Relaxed structures: Sn2PbSi

Hydrostatic pressure was applied to Sn2PbSi. The atoms and the lattice relaxed at each pressure.

Sn2PbSi (P3m1), relaxed in LDA (GPAW):
{"group": "P3m1", "cell": {"a": 4.418, "c": 14.665}, "sites": [["Pb", "1b", "1/3", "2/3", 0.4218], ["Pb", "1b", "1/3", "2/3", 0.8872], ["Si", "1a", 0, 0, 0.6684], ["Si", "1a", 0, 0, 0.8295], ["Sn", "1b", "1/3", "2/3", 0.082], ["Sn", "1b", "1/3", "2/3", 0.6164], ["Sn", "1c", "2/3", "1/3", 0.1524], ["Sn", "1c", "2/3", "1/3", 0.3423]]}

Sn2PbSi (P3m1), at 1.5 GPa, relaxed in r2SCAN (our DFT code):
{"group": "P3m1", "cell": {"a": 4.441, "c": 14.774}, "sites": [["Pb", "1b", "1/3", "2/3", 0.4214], ["Pb", "1b", "1/3", "2/3", 0.8877], ["Si", "1a", 0, 0, 0.6688], ["Si", "1a", 0, 0, 0.829], ["Sn", "1b", "1/3", "2/3", 0.0824], ["Sn", "1b", "1/3", "2/3", 0.6158], ["Sn", "1c", "2/3", "1/3", 0.1526], ["Sn", "1c", "2/3", "1/3", 0.3424]]}

Sn2PbSi (P3m1), at 1.5 GPa, relaxed in PBEsol (our DFT code):
{"group": "P3m1", "cell": {"a": 4.413, "c": 14.738}, "sites": [["Pb", "1b", "1/3", "2/3", 0.4232], ["Pb", "1b", "1/3", "2/3", 0.8866], ["Si", "1a", 0, 0, 0.6689], ["Si", "1a", 0, 0, 0.8289], ["Sn", "1b", "1/3", "2/3", 0.0809], ["Sn", "1b", "1/3", "2/3", 0.6175], ["Sn", "1c", "2/3", "1/3", 0.1524], ["Sn", "1c", "2/3", "1/3", 0.3415]]}

Sn2PbSi (P3m1), at 1.5 GPa, relaxed in BEEF-vdW (VASP):
{"group": "P3m1", "cell": {"a": 4.512, "c": 15.1}, "sites": [["Pb", "1b", "1/3", "2/3", 0.4237], ["Pb", "1b", "1/3", "2/3", 0.8858], ["Si", "1a", 0, 0, 0.6703], ["Si", "1a", 0, 0, 0.8276], ["Sn", "1b", "1/3", "2/3", 0.0807], ["Sn", "1b", "1/3", "2/3", 0.6187], ["Sn", "1c", "2/3", "1/3", 0.1519], ["Sn", "1c", "2/3", "1/3", 0.3413]]}

Sn2PbSi (P3m1), at 1.5 GPa, relaxed in r2SCAN+SOC (our DFT code):
{"group": "P3m1", "cell": {"a": 4.437, "c": 14.741}, "sites": [["Pb", "1b", "1/3", "2/3", 0.4214], ["Pb", "1b", "1/3", "2/3", 0.8875], ["Si", "1a", 0, 0, 0.6686], ["Si", "1a", 0, 0, 0.8293], ["Sn", "1b", "1/3", "2/3", 0.0822], ["Sn", "1b", "1/3", "2/3", 0.6158], ["Sn", "1c", "2/3", "1/3", 0.1524], ["Sn", "1c", "2/3", "1/3", 0.3428]]}

Sn2PbSi (P3m1), at 1.5 GPa, relaxed in HSE06 (our DFT code):
{"group": "P3m1", "cell": {"a": 4.44, "c": 14.694}, "sites": [["Pb", "1b", "1/3", "2/3", 0.4205], ["Pb", "1b", "1/3", "2/3", 0.8877], ["Si", "1a", 0, 0, 0.6681], ["Si", "1a", 0, 0, 0.8297], ["Sn", "1b", "1/3", "2/3", 0.0829], ["Sn", "1b", "1/3", "2/3", 0.6153], ["Sn", "1c", "2/3", "1/3", 0.1525], ["Sn", "1c", "2/3", "1/3", 0.3432]]}

Sn2PbSi (P3m1), at 1.5 GPa, relaxed in LDA (CP2K):
{"group": "P3m1", "cell": {"a": 4.341, "c": 14.371}, "sites": [["Pb", "1b", "1/3", "2/3", 0.4198], ["Pb", "1b", "1/3", "2/3", 0.8888], ["Si", "1a", 0, 0, 0.6674], ["Si", "1a", 0, 0, 0.8307], ["Sn", "1b", "1/3", "2/3", 0.0828], ["Sn", "1b", "1/3", "2/3", 0.6138], ["Sn", "1c", "2/3", "1/3", 0.1529], ["Sn", "1c", "2/3", "1/3", 0.3438]]}

Sn2PbSi (P3m1), at 3 GPa, relaxed in r2SCAN (our DFT code):
{"group": "P3m1", "cell": {"a": 4.398, "c": 14.656}, "sites": [["Pb", "1b", "1/3", "2/3", 0.4219], ["Pb", "1b", "1/3", "2/3", 0.8875], ["Si", "1a", 0, 0, 0.6686], ["Si", "1a", 0, 0, 0.8291], ["Sn", "1b", "1/3", "2/3", 0.0819], ["Sn", "1b", "1/3", "2/3", 0.616], ["Sn", "1c", "2/3", "1/3", 0.1527], ["Sn", "1c", "2/3", "1/3", 0.3422]]}

Sn2PbSi (P3m1), at 3 GPa, relaxed in PBEsol (our DFT code):
{"group": "P3m1", "cell": {"a": 4.37, "c": 14.618}, "sites": [["Pb", "1b", "1/3", "2/3", 0.4237], ["Pb", "1b", "1/3", "2/3", 0.8865], ["Si", "1a", 0, 0, 0.6687], ["Si", "1a", 0, 0, 0.829], ["Sn", "1b", "1/3", "2/3", 0.0805], ["Sn", "1b", "1/3", "2/3", 0.6177], ["Sn", "1c", "2/3", "1/3", 0.1526], ["Sn", "1c", "2/3", "1/3", 0.3414]]}

Sn2PbSi (P3m1), at 3 GPa, relaxed in BEEF-vdW (VASP):
{"group": "P3m1", "cell": {"a": 4.457, "c": 14.966}, "sites": [["Pb", "1b", "1/3", "2/3", 0.4242], ["Pb", "1b", "1/3", "2/3", 0.8859], ["Si", "1a", 0, 0, 0.6701], ["Si", "1a", 0, 0, 0.8277], ["Sn", "1b", "1/3", "2/3", 0.0802], ["Sn", "1b", "1/3", "2/3", 0.6186], ["Sn", "1c", "2/3", "1/3", 0.1522], ["Sn", "1c", "2/3", "1/3", 0.341]]}

Sn2PbSi (P3m1), at 3 GPa, relaxed in r2SCAN+SOC (our DFT code):
{"group": "P3m1", "cell": {"a": 4.394, "c": 14.624}, "sites": [["Pb", "1b", "1/3", "2/3", 0.4219], ["Pb", "1b", "1/3", "2/3", 0.8874], ["Si", "1a", 0, 0, 0.6685], ["Si", "1a", 0, 0, 0.8294], ["Sn", "1b", "1/3", "2/3", 0.0817], ["Sn", "1b", "1/3", "2/3", 0.616], ["Sn", "1c", "2/3", "1/3", 0.1526], ["Sn", "1c", "2/3", "1/3", 0.3426]]}

Sn2PbSi (P3m1), at 3 GPa, relaxed in HSE06 (our DFT code):
{"group": "P3m1", "cell": {"a": 4.399, "c": 14.578}, "sites": [["Pb", "1b", "1/3", "2/3", 0.4211], ["Pb", "1b", "1/3", "2/3", 0.8876], ["Si", "1a", 0, 0, 0.668], ["Si", "1a", 0, 0, 0.8298], ["Sn", "1b", "1/3", "2/3", 0.0824], ["Sn", "1b", "1/3", "2/3", 0.6156], ["Sn", "1c", "2/3", "1/3", 0.1526], ["Sn", "1c", "2/3", "1/3", 0.343]]}

Sn2PbSi (P3m1), at 3 GPa, relaxed in LDA (CP2K):
{"group": "P3m1", "cell": {"a": 4.303, "c": 14.26}, "sites": [["Pb", "1b", "1/3", "2/3", 0.4202], ["Pb", "1b", "1/3", "2/3", 0.8887], ["Si", "1a", 0, 0, 0.6673], ["Si", "1a", 0, 0, 0.8308], ["Sn", "1b", "1/3", "2/3", 0.0825], ["Sn", "1b", "1/3", "2/3", 0.614], ["Sn", "1c", "2/3", "1/3", 0.153], ["Sn", "1c", "2/3", "1/3", 0.3436]]}

Sn2PbSi (P3m1), at 4.5 GPa, relaxed in r2SCAN (our DFT code):
{"group": "P3m1", "cell": {"a": 4.36, "c": 14.553}, "sites": [["Pb", "1b", "1/3", "2/3", 0.4225], ["Pb", "1b", "1/3", "2/3", 0.8874], ["Si", "1a", 0, 0, 0.6684], ["Si", "1a", 0, 0, 0.8292], ["Sn", "1b", "1/3", "2/3", 0.0814], ["Sn", "1b", "1/3", "2/3", 0.6163], ["Sn", "1c", "2/3", "1/3", 0.1528], ["Sn", "1c", "2/3", "1/3", 0.342]]}

Sn2PbSi (P3m1), at 4.5 GPa, relaxed in PBEsol (our DFT code):
{"group": "P3m1", "cell": {"a": 4.333, "c": 14.509}, "sites": [["Pb", "1b", "1/3", "2/3", 0.4242], ["Pb", "1b", "1/3", "2/3", 0.8863], ["Si", "1a", 0, 0, 0.6685], ["Si", "1a", 0, 0, 0.8291], ["Sn", "1b", "1/3", "2/3", 0.08], ["Sn", "1b", "1/3", "2/3", 0.6179], ["Sn", "1c", "2/3", "1/3", 0.1527], ["Sn", "1c", "2/3", "1/3", 0.3413]]}

Sn2PbSi (P3m1), at 4.5 GPa, relaxed in BEEF-vdW (VASP):
{"group": "P3m1", "cell": {"a": 4.41, "c": 14.848}, "sites": [["Pb", "1b", "1/3", "2/3", 0.4247], ["Pb", "1b", "1/3", "2/3", 0.886], ["Si", "1a", 0, 0, 0.6699], ["Si", "1a", 0, 0, 0.8277], ["Sn", "1b", "1/3", "2/3", 0.0798], ["Sn", "1b", "1/3", "2/3", 0.6186], ["Sn", "1c", "2/3", "1/3", 0.1524], ["Sn", "1c", "2/3", "1/3", 0.3408]]}

Sn2PbSi (P3m1), at 4.5 GPa, relaxed in LDA (GPAW):
{"group": "P3m1", "cell": {"a": 4.297, "c": 14.336}, "sites": [["Pb", "1b", "1/3", "2/3", 0.4233], ["Pb", "1b", "1/3", "2/3", 0.8869], ["Si", "1a", 0, 0, 0.6678], ["Si", "1a", 0, 0, 0.8297], ["Sn", "1b", "1/3", "2/3", 0.0807], ["Sn", "1b", "1/3", "2/3", 0.617], ["Sn", "1c", "2/3", "1/3", 0.1528], ["Sn", "1c", "2/3", "1/3", 0.3418]]}

Sn2PbSi (P3m1), at 4.5 GPa, relaxed in r2SCAN+SOC (our DFT code):
{"group": "P3m1", "cell": {"a": 4.356, "c": 14.523}, "sites": [["Pb", "1b", "1/3", "2/3", 0.4225], ["Pb", "1b", "1/3", "2/3", 0.8873], ["Si", "1a", 0, 0, 0.6683], ["Si", "1a", 0, 0, 0.8295], ["Sn", "1b", "1/3", "2/3", 0.0812], ["Sn", "1b", "1/3", "2/3", 0.6162], ["Sn", "1c", "2/3", "1/3", 0.1527], ["Sn", "1c", "2/3", "1/3", 0.3424]]}

Sn2PbSi (P3m1), at 4.5 GPa, relaxed in HSE06 (our DFT code):
{"group": "P3m1", "cell": {"a": 4.362, "c": 14.475}, "sites": [["Pb", "1b", "1/3", "2/3", 0.4216], ["Pb", "1b", "1/3", "2/3", 0.8875], ["Si", "1a", 0, 0, 0.6679], ["Si", "1a", 0, 0, 0.8299], ["Sn", "1b", "1/3", "2/3", 0.082], ["Sn", "1b", "1/3", "2/3", 0.6158], ["Sn", "1c", "2/3", "1/3", 0.1527], ["Sn", "1c", "2/3", "1/3", 0.3428]]}
